Computed properties of Zr2MnIr2ZnAl2 (Fmm2)

Zr2MnIr2ZnAl2 was built from Zr2MnIr2CuAl2 (P-4m2) by rearranging the Cu and Ir atoms into a pattern of space group Fmm2, then replacing Cu by Zn.

VASP relaxed the cell in r2SCAN, with PBE PAW potentials (Al, Mn_pv, Zn, Zr_sv, Ir), a 500 eV cutoff, Gaussian smearing of 0.1 eV. A copy was also relaxed with PBEsol (VASP) and the machine-learned potential MACE-MPA-0.

Computing times, on virtual CPUs of a shared Intel Xeon server
Method | k-points | One run
r2SCAN (VASP) | 5×5×5 | not given
r2SCAN (GPAW) | 5×5×5 | 35 min on 8 CPUs
PBEsol (VASP) | 5×5×5 | not given
MACE-MPA-0 | n/a | under 1 s on 1 CPU
One run is the wall time to compute the 16-atom cell from scratch, at fixed geometry with those k-points, plus any analysis of its bands, orbitals and charges, which differs between methods.

The properties listed below are for a state with no moment on Mn. The formation energy's elemental references include antiferromagnetic fcc Mn. The density of states is a broadened average over interpolated bands, and can be 20% or more from the value at the Fermi level itself.

data_Zr2MnIr2ZnAl2
_symmetry_space_group_name_H-M 'Fmm2'
_symmetry_Int_Tables_number 42
_cell_length_a 8.796
_cell_length_b 8.811
_cell_length_c 12.744
_cell_angle_alpha 90
_cell_angle_beta 90
_cell_angle_gamma 90
loop_
_atom_site_label
_atom_site_fract_x
_atom_site_fract_y
_atom_site_fract_z
Al1 0 0.251 0.3789
Al2 0.2549 0 0.1215
Mn1 0.25 0.25 0.4993
Zn1 0 0 0.2484
Ir1 0 0 0.7492
Zr1 0 0.2478 0.1207
Zr2 0.2492 0 0.3794
Zn2 0 0 0.0003
Ir2 0 0 0.5005
Ir3 0.25 0.25 0.251

Formation energy (eV/atom): r2SCAN gives −0.615, PBEsol gives −0.580, MACE-MPA-0 gives −0.568
Volume per atom (Å³): r2SCAN gives 15.43, PBEsol gives 15.18, MACE-MPA-0 gives 15.78
Density of states within 0.4 eV of E_F (states/eV per atom): r2SCAN gives 0.40, PBEsol gives 0.54

It has no band gap in r2SCAN, and the states at the Fermi level are mainly Mn d and Ir d.

At 0 K, MACE-MPA-0 finds it unstable, with imaginary vibration at the zone centre (down to 44i cm⁻¹).